Relaxed structures: Mg3Cd2ZnTe6

In Mg3Cd2ZnTe6, every Te atom was replaced by S or Se. Each began in the structure of Mg3Cd2ZnTe6, and the atoms and the lattice relaxed within its symmetry.

Mg3Cd2ZnTe6 (P-4m2), relaxed in r2SCAN (our DFT code):
{"group": "P-4m2", "cell": {"a": 4.551, "c": 19.336}, "sites": [["Cd", "2e", 0, 0, 0.1707], ["Mg", "1b", 0.5, 0.5, 0], ["Mg", "2f", 0.5, 0.5, 0.3412], ["Te", "2g", 0, 0.5, 0.2579], ["Te", "2g", 0, 0.5, 0.5747], ["Te", "2g", 0, 0.5, 0.9165], ["Zn", "1d", 0, 0, 0.5]]}

Mg3Cd2ZnTe6 (P-4m2), relaxed in rev-vdW-DF2 (CP2K):
{"group": "P-4m2", "cell": {"a": 4.598, "c": 19.411}, "sites": [["Cd", "2e", 0, 0, 0.171], ["Mg", "1b", 0.5, 0.5, 0], ["Mg", "2f", 0.5, 0.5, 0.3417], ["Te", "2g", 0, 0.5, 0.2578], ["Te", "2g", 0, 0.5, 0.5744], ["Te", "2g", 0, 0.5, 0.9159], ["Zn", "1d", 0, 0, 0.5]]}

Mg3Cd2ZnS6 (P-4m2), relaxed in r2SCAN (our DFT code):
{"group": "P-4m2", "cell": {"a": 4.019, "c": 17.084}, "sites": [["Cd", "2e", 0, 0, 0.1721], ["Mg", "1b", 0.5, 0.5, 0], ["Mg", "2f", 0.5, 0.5, 0.3441], ["S", "2g", 0, 0.5, 0.2626], ["S", "2g", 0, 0.5, 0.574], ["S", "2g", 0, 0.5, 0.9184], ["Zn", "1d", 0, 0, 0.5]]}

Mg3Cd2ZnSe6 (P-4m2), relaxed in r2SCAN (our DFT code):
{"group": "P-4m2", "cell": {"a": 4.214, "c": 17.905}, "sites": [["Cd", "2e", 0, 0, 0.1715], ["Mg", "1b", 0.5, 0.5, 0], ["Mg", "2f", 0.5, 0.5, 0.3429], ["Se", "2g", 0, 0.5, 0.261], ["Se", "2g", 0, 0.5, 0.5746], ["Se", "2g", 0, 0.5, 0.9179], ["Zn", "1d", 0, 0, 0.5]]}
